Relaxed structures: Sn3GeO8

In Sn3GeO8, every Ge atom was replaced by Si or Hf. Each began in the structure of Sn3GeO8, and the atoms and the lattice relaxed within its symmetry.

Sn3GeO8 (R-3), relaxed in PBE (VASP):
{"group": "R-3", "cell": {"a": 7.103, "c": 8.972}, "sites": [["Ge", "3b", 0, 0, 0.5], ["O", "6c", 0, 0, 0.1484], ["O", "18f", 0.0519, 0.2594, 0.6099], ["Sn", "9d", 0, 0.5, 0.5]]}

Sn3HfO8 (R-3), unstable to distortion according to a learned potential, relaxed in PBE (VASP):
{"group": "R-3", "cell": {"a": 7.391, "c": 8.796}, "sites": [["Hf", "3b", 0, 0, 0.5], ["O", "6c", 0, 0, 0.1724], ["O", "18f", 0.0477, 0.2761, 0.6109], ["Sn", "9d", 0, 0.5, 0.5]]}

Sn3SiO8 (R-3), held on the lattice of Sn3GeO8, relaxed in PBE (VASP):
{"group": "R-3", "cell": {"a": 7.103, "c": 8.972}, "sites": [["O", "6c", 0, 0, 0.1433], ["O", "18f", 0.0547, 0.2487, 0.6072], ["Si", "3b", 0, 0, 0.5], ["Sn", "9d", 0, 0.5, 0.5]]}
